Relaxed structures: CuBiO2

In CuBiO2, one Cu atom in 6 (site 2 of 2) was replaced by Ni or Zn. All runs used one cell of 24 atoms, in which the atoms and the lattice relaxed.

CuBiO2 (P-1), relaxed in r2SCAN:
{"group": "P-1", "cell": {"a": 3.595, "b": 5.982, "c": 6.795, "alpha": 98.92, "beta": 90.01, "gamma": 107.47}, "sites": [["Bi", "2i", 0.244, 0.4882, 0.7365], ["Cu", "1a", 0, 0, 0], ["Cu", "1f", 0.5, 0, 0.5], ["O", "2i", 0.1519, 0.3038, 0.1283], ["O", "2i", 0.3416, 0.6832, 0.49]]}

CuBiO2 (started in P-1), relaxed in PBEsol (doubtful: it relaxed to a cell whose proportions differ from the given one's by over 8%):
{"group": "C2/m", "cell": {"a": 11.375, "b": 3.608, "c": 6.662, "beta": 99.76}, "sites": [["Bi", "4i", 0.2397, 0, 0.7398], ["Cu", "2a", 0, 0, 0], ["Cu", "2d", 0, 0.5, 0.5], ["O", "4i", 0.1554, 0, 0.1134], ["O", "4i", 0.158, 0.5, 0.5111]]}

CuBiO2 (P-1), relaxed in r2SCAN+rVV10:
{"group": "P-1", "cell": {"a": 3.572, "b": 5.95, "c": 6.721, "alpha": 98.78, "beta": 90.01, "gamma": 107.46}, "sites": [["Bi", "2i", 0.2406, 0.4813, 0.7379], ["Cu", "1a", 0, 0, 0], ["Cu", "1f", 0.5, 0, 0.5], ["O", "2i", 0.1532, 0.3064, 0.1255], ["O", "2i", 0.3414, 0.6829, 0.4913]]}

Ni substituting for Cu (site 2 of 2) in CuBiO2 (P-1), 1 in 6, spin-polarized, relaxed in r2SCAN:
{"group": "P-1", "cell": {"a": 7.703, "b": 7.83, "c": 7.848, "alpha": 93.03, "beta": 115.74, "gamma": 102.14}, "sites": [["Bi", "2i", 0.2617, 0.6626, 0.1784], ["Bi", "2i", 0.263, 0.997, 0.5117], ["Bi", "2i", 0.2632, 0.3295, 0.8458], ["Cu", "1a", 0, 0, 0], ["Cu", "2i", 0.0005, 0.664, 0.6641], ["Cu", "2i", 0.499, 0.6633, 0.6636], ["Ni", "1d", 0.5, 0, 0], ["O", "2i", 0.1208, 0.8877, 0.1977], ["O", "2i", 0.1226, 0.2203, 0.5294], ["O", "2i", 0.1238, 0.5499, 0.8591], ["O", "2i", 0.4917, 0.8203, 0.5028], ["O", "2i", 0.4925, 0.4927, 0.1745], ["O", "2i", 0.4986, 0.8459, 0.1563]]}

Ni substituting for Cu (site 2 of 2) in CuBiO2 (P-1), 1 in 6, spin-polarized, relaxed in PBEsol (doubtful: it relaxed to a cell whose proportions differ from the given one's by over 8%):
{"group": "P-1", "cell": {"a": 7.598, "b": 7.823, "c": 7.841, "alpha": 92.48, "beta": 116.67, "gamma": 102.15}, "sites": [["Bi", "2i", 0.2584, 0.6563, 0.1825], ["Bi", "2i", 0.26, 0.9907, 0.516], ["Bi", "2i", 0.2607, 0.3226, 0.8507], ["Cu", "1a", 0, 0, 0], ["Cu", "2i", 0.0009, 0.6629, 0.6629], ["Cu", "2i", 0.4979, 0.6625, 0.6626], ["Ni", "1d", 0.5, 0, 0], ["O", "2i", 0.1049, 0.8791, 0.1967], ["O", "2i", 0.107, 0.2116, 0.5287], ["O", "2i", 0.1095, 0.5403, 0.8573], ["O", "2i", 0.4906, 0.8198, 0.5022], ["O", "2i", 0.4923, 0.4933, 0.1753], ["O", "2i", 0.4966, 0.8474, 0.1547]]}

Ni substituting for Cu (site 2 of 2) in CuBiO2 (P-1), 1 in 6, spin-polarized, relaxed in r2SCAN+rVV10:
{"group": "P-1", "cell": {"a": 7.629, "b": 7.784, "c": 7.807, "alpha": 93.11, "beta": 115.74, "gamma": 102.27}, "sites": [["Bi", "2i", 0.2605, 0.6588, 0.1812], ["Bi", "2i", 0.2617, 0.9933, 0.5145], ["Bi", "2i", 0.2621, 0.3256, 0.8488], ["Cu", "1a", 0, 0, 0], ["Cu", "2i", 0.0008, 0.6638, 0.6639], ["Cu", "2i", 0.4987, 0.6633, 0.6636], ["Ni", "1d", 0.5, 0, 0], ["O", "2i", 0.1178, 0.8853, 0.1978], ["O", "2i", 0.1199, 0.2183, 0.5298], ["O", "2i", 0.1217, 0.5479, 0.8595], ["O", "2i", 0.4927, 0.8209, 0.5031], ["O", "2i", 0.4937, 0.4932, 0.1746], ["O", "2i", 0.4969, 0.8457, 0.1562]]}

Zn substituting for Cu (site 2 of 2) in CuBiO2 (P-1), 1 in 6, relaxed in r2SCAN:
{"group": "P-1", "cell": {"a": 7.659, "b": 7.853, "c": 7.902, "alpha": 92.86, "beta": 103.36, "gamma": 114.61}, "sites": [["Bi", "2i", 0.2561, 0.002, 0.4988], ["Bi", "2i", 0.2573, 0.3402, 0.8352], ["Bi", "2i", 0.2592, 0.6817, 0.1587], ["Cu", "1g", 0, 0.5, 0.5], ["Cu", "2i", 0.0006, 0.1698, 0.1684], ["Cu", "2i", 0.4999, 0.166, 0.1661], ["O", "2i", 0.1236, 0.3633, 0.0565], ["O", "2i", 0.125, 0.0263, 0.7242], ["O", "2i", 0.1271, 0.6921, 0.3886], ["O", "2i", 0.4855, 0.6717, 0.9886], ["O", "2i", 0.4855, 0.0027, 0.3198], ["O", "2i", 0.4911, 0.3429, 0.6548], ["Zn", "1h", 0.5, 0.5, 0.5]]}

Zn substituting for Cu (site 2 of 2) in CuBiO2 (P-1), 1 in 6, relaxed in PBEsol (doubtful: it relaxed to a cell whose proportions differ from the given one's by over 8%):
{"group": "P-1", "cell": {"a": 7.568, "b": 7.859, "c": 7.87, "alpha": 92.59, "beta": 103.94, "gamma": 114.86}, "sites": [["Bi", "2i", 0.2527, 0.0041, 0.4934], ["Bi", "2i", 0.254, 0.3432, 0.83], ["Bi", "2i", 0.256, 0.6849, 0.1528], ["Cu", "1g", 0, 0.5, 0.5], ["Cu", "2i", 0.0016, 0.1704, 0.1693], ["Cu", "2i", 0.4998, 0.1671, 0.1671], ["O", "2i", 0.1124, 0.3619, 0.0511], ["O", "2i", 0.1132, 0.0243, 0.718], ["O", "2i", 0.1163, 0.6898, 0.382], ["O", "2i", 0.4814, 0.0023, 0.3186], ["O", "2i", 0.4819, 0.6689, 0.9854], ["O", "2i", 0.4858, 0.3397, 0.6527], ["Zn", "1h", 0.5, 0.5, 0.5]]}

Zn substituting for Cu (site 2 of 2) in CuBiO2 (P-1), 1 in 6, relaxed in r2SCAN+rVV10:
{"group": "P-1", "cell": {"a": 7.593, "b": 7.801, "c": 7.853, "alpha": 92.92, "beta": 103.69, "gamma": 114.31}, "sites": [["Bi", "2i", 0.2546, 0.0041, 0.4955], ["Bi", "2i", 0.2559, 0.343, 0.8317], ["Bi", "2i", 0.2583, 0.6846, 0.1551], ["Cu", "1g", 0, 0.5, 0.5], ["Cu", "2i", 0.0021, 0.1706, 0.1693], ["Cu", "2i", 0.4996, 0.167, 0.1669], ["O", "2i", 0.1235, 0.3645, 0.0563], ["O", "2i", 0.1239, 0.0265, 0.7237], ["O", "2i", 0.1263, 0.6918, 0.3869], ["O", "2i", 0.485, 0.0033, 0.3208], ["O", "2i", 0.4854, 0.6708, 0.9885], ["O", "2i", 0.4903, 0.3416, 0.6549], ["Zn", "1h", 0.5, 0.5, 0.5]]}
